Relaxed structures: Sr2Rh3Sb4

Films of Sr2Rh3Sb4 with (001) faces were cut to different thicknesses. Each has the bulk's composition, and bare surfaces. Indices refer to the conventional cell of the ordered crystal (Fmmm). The in-plane lattice was held at the bulk's, and all atoms relaxed.

Sr2Rh3Sb4 (Fmmm), relaxed in PBEsol:
{"group": "Fmmm", "cell": {"a": 5.895, "b": 10.493, "c": 13.274}, "sites": [["Rh", "4a", 0, 0, 0], ["Rh", "8e", 0.25, 0.25, 0], ["Sb", "16m", 0, 0.163, 0.15], ["Sr", "8i", 0, 0, 0.3708]]}

The (001) surface of Sr2Rh3Sb4 (Fmmm), 6.6 Å film, relaxed in r2SCAN:
9
Lattice="6.0038 0 0 -3.0019 5.322 0 0 0 16.9813" pbc="T T F"
Sb 3.002 1.769 6.5
Sb 0 3.553 6.5
Sr 0 0 6.7
Rh 3.002 0 8.491
Rh -1.501 2.661 8.491
Rh 1.501 2.661 8.491
Sr 0 0 10.281
Sb 3.002 1.769 10.481
Sb 0 3.553 10.481

The (001) surface of Sr2Rh3Sb4 (Fmmm), 6.6 Å film, relaxed in PBEsol:
9
Lattice="5.8954 0 0 -2.9477 5.2464 0 0 0 16.9813" pbc="T T F"
Sb 2.948 1.745 6.48
Sb 0 3.502 6.48
Sr 0 0 6.747
Rh 2.948 0 8.491
Rh -1.474 2.623 8.491
Rh 1.474 2.623 8.491
Sr 0 0 10.235
Sb 2.948 1.745 10.501
Sb 0 3.502 10.501

The (001) surface of Sr2Rh3Sb4 (Fmmm), 13.3 Å film, relaxed in r2SCAN:
18
Lattice="6.0038 0 0 -3.0019 5.322 0 0 0 23.617" pbc="T T F"
Sb 3.002 1.935 6.392
Sb 0 3.387 6.392
Sr 0 0 6.647
Rh 3.002 0 8.123
Rh -1.501 2.661 8.49
Rh 1.501 2.661 8.49
Sr 0 0 10.224
Sb 3.002 1.613 10.33
Sb 0 3.709 10.33
Sb 0 1.613 13.287
Sb 3.002 3.709 13.287
Sr 3.002 0 13.393
Rh -1.501 2.661 15.127
Rh 1.501 2.661 15.127
Rh 0 0 15.494
Sr 3.002 0 16.97
Sb 0 1.935 17.225
Sb 3.002 3.387 17.225

The (001) surface of Sr2Rh3Sb4 (Fmmm), 13.3 Å film, relaxed in PBEsol:
18
Lattice="5.8954 0 0 -2.9477 5.2464 0 0 0 23.617" pbc="T T F"
Sb 2.948 1.888 6.463
Sb 0 3.359 6.463
Sr 0 0 6.726
Rh 2.948 0 8.247
Rh -1.474 2.623 8.565
Rh 1.474 2.623 8.565
Sr 0 0 10.187
Sb 2.948 1.62 10.454
Sb 0 3.626 10.454
Sb 0 1.62 13.163
Sb 2.948 3.626 13.163
Sr 2.948 0 13.43
Rh -1.474 2.623 15.052
Rh 1.474 2.623 15.052
Rh 0 0 15.37
Sr 2.948 0 16.891
Sb 0 1.888 17.154
Sb 2.948 3.359 17.154

The (001) surface of Sr2Rh3Sb4 (Fmmm), 19.9 Å film, relaxed in r2SCAN:
27
Lattice="6.0038 0 0 -3.0019 5.322 0 0 0 30.2527" pbc="T T F"
Sb 3.002 1.947 6.333
Sb 0 3.375 6.333
Sr 0 0 6.579
Rh 3.002 0 8.031
Rh -1.501 2.661 8.442
Rh 1.501 2.661 8.442
Sr 0 0 10.159
Sb 3.002 1.596 10.265
Sb 0 3.726 10.265
Sb 0 1.75 13.152
Sb 3.002 3.572 13.152
Sr 3.002 0 13.349
Rh 0 0 15.126
Rh -1.501 2.661 15.126
Rh 1.501 2.661 15.126
Sr 3.002 0 16.904
Sb 0 1.75 17.101
Sb 3.002 3.572 17.101
Sb 3.002 1.596 19.988
Sb 0 3.726 19.988
Sr 0 0 20.093
Rh -1.501 2.661 21.81
Rh 1.501 2.661 21.81
Rh 3.002 0 22.222
Sr 0 0 23.674
Sb 3.002 1.947 23.919
Sb 0 3.375 23.919

The (001) surface of Sr2Rh3Sb4 (Fmmm), 19.9 Å film, relaxed in PBEsol:
27
Lattice="5.8954 0 0 -2.9477 5.2464 0 0 0 30.2527" pbc="T T F"
Sb 2.948 1.903 6.459
Sb 0 3.343 6.459
Sr 0 0 6.729
Rh 2.948 0 8.209
Rh -1.474 2.623 8.573
Rh 1.474 2.623 8.573
Sr 0 0 10.199
Sb 2.948 1.6 10.442
Sb 0 3.646 10.442
Sb 0 1.73 13.131
Sb 2.948 3.516 13.131
Sr 2.948 0 13.42
Rh 0 0 15.126
Rh -1.474 2.623 15.126
Rh 1.474 2.623 15.126
Sr 2.948 0 16.832
Sb 0 1.73 17.122
Sb 2.948 3.516 17.122
Sb 2.948 1.6 19.81
Sb 0 3.646 19.81
Sr 0 0 20.054
Rh -1.474 2.623 21.679
Rh 1.474 2.623 21.679
Rh 2.948 0 22.043
Sr 0 0 23.524
Sb 2.948 1.903 23.793
Sb 0 3.343 23.793
